Mn3Co3Ni2N2 (P4mm)

Mn3Co3Ni2N2 was modelled from Mn3Co3Ni2N2 (P-4m2; itself made from Fe3PdN by substitution) by rearranging the Mn and Co atoms into a pattern of space group P4mm.

Method
Quantum ESPRESSO relaxed the cell in PBEsol, with GBRV 1.5 ultrasoft PBEsol pseudopotentials, cutoffs of 45 Ry for the orbitals and 360 Ry for the density, and Gaussian smearing of 0.1 eV. A copy was also relaxed with the machine-learned potential PET-OMat-S.

Computing times, on virtual CPUs of a shared server
Method | k-points | One run
PBEsol (Quantum ESPRESSO) | 8×8×4 | 5.5 min on 8 CPUs
PET-OMat-S | n/a | under 1 s on 1 CPU
One run is the wall time to compute the 10-atom cell from scratch, at fixed geometry with those k-points, plus any analysis of its bands, orbitals and charges, which differs between methods.

The formation energy's elemental references include antiferromagnetic fcc Mn. The spins were started parallel, and another order may lie lower.

Structure
The crystal is tetragonal (P4mm). Its primitive cell in POSCAR format:
Mn3Co3Ni2N2
1.0
3.6921 0 0
0 3.6921 0
0 0 7.4252
N Mn Co Ni
2 3 3 2
Direct
0.5 0.5 0.2496
0.5 0.5 0.7442
0.5 0 0.2643
0.5 0.5 0.995
0 0.5 0.2643
0 0.5 0.7488
0.5 0 0.7488
0.5 0.5 0.5014
0 0 0.0012
0 0 0.4987

Stability
At 0 K, PET-OMat-S finds no imaginary vibration in a supercell of 40 atoms. In PBEsol another ordering, of space group Pmmm, lies 23 meV/atom lower.

Properties
Property | Method and value
Formation energy (eV/atom) | PBEsol gives −0.119, PET-OMat-S gives −0.106
Spin moment per atom (μB) | PBEsol gives 1.18
Volume per atom (Å³) | PBEsol gives 10.12, PET-OMat-S gives 10.75
Bulk modulus (GPa) | PET-OMat-S gives 144

It has no band gap in PBEsol, and the states at the Fermi level are mainly Co d and Mn d. Local-orbital PBE in the program CP2K has no result, as it didn't converge within the allowed steps.